Computed properties of HfMoB4 (Pmmm)

This crystal was modelled from NbMoB4 (Pmmm; itself made from MoB2 by substitution) by replacing Nb by Hf.

How was it computed?
PBEsol: plane-wave DFT (GPAW), gave the structure
MACE-MPA-0: machine-learned potential, relaxed for itself

Computing times, on virtual CPUs of a shared server
Method | k-points | One run
PBEsol (GPAW) | 11×11×7 | 1.8 min on 2 CPUs
MACE-MPA-0 | n/a | under 1 s on 1 CPU
One run is the wall time to compute the 6-atom cell from scratch, at fixed geometry with those k-points, plus any analysis of its bands, orbitals and charges, which differs between methods.

The density of states is a broadened average over interpolated bands, and can be 20% or more from the value at the Fermi level itself.

What does the calculation predict?
Method | Formation energy (eV/atom) | Volume per atom (Å³) | Bulk modulus (GPa) | Density of states at E_F (states/eV per atom)
PBEsol | −0.713 | 9.18 | n/a | 0.36
MACE-MPA-0 | −0.668 | 9.37 | 256 | n/a

It has no band gap in PBEsol, and the states at the Fermi level are mainly Mo d.

What is known of its stability?
At 0 K, MACE-MPA-0 finds it unstable, with imaginary vibration in a supercell of 48 atoms (down to 77i cm⁻¹).

Where are the atoms?
The crystal is orthorhombic (Pmmm). Its primitive cell in JSON:
{"lattice_angstrom": [[3.0763, 0.0, 0.0], [0.0, 3.3801, 0.0], [0.0, 0.0, 5.2988]], "species": ["B", "B", "B", "B", "Hf", "Mo"], "fractional": [[0.5, 0.5, 0.8286], [0.0, 0.5, 0.6628], [0.0, 0.5, 0.3372], [0.5, 0.5, 0.1714], [0.0, 0.0, 0.0], [0.5, 0.0, 0.5]]}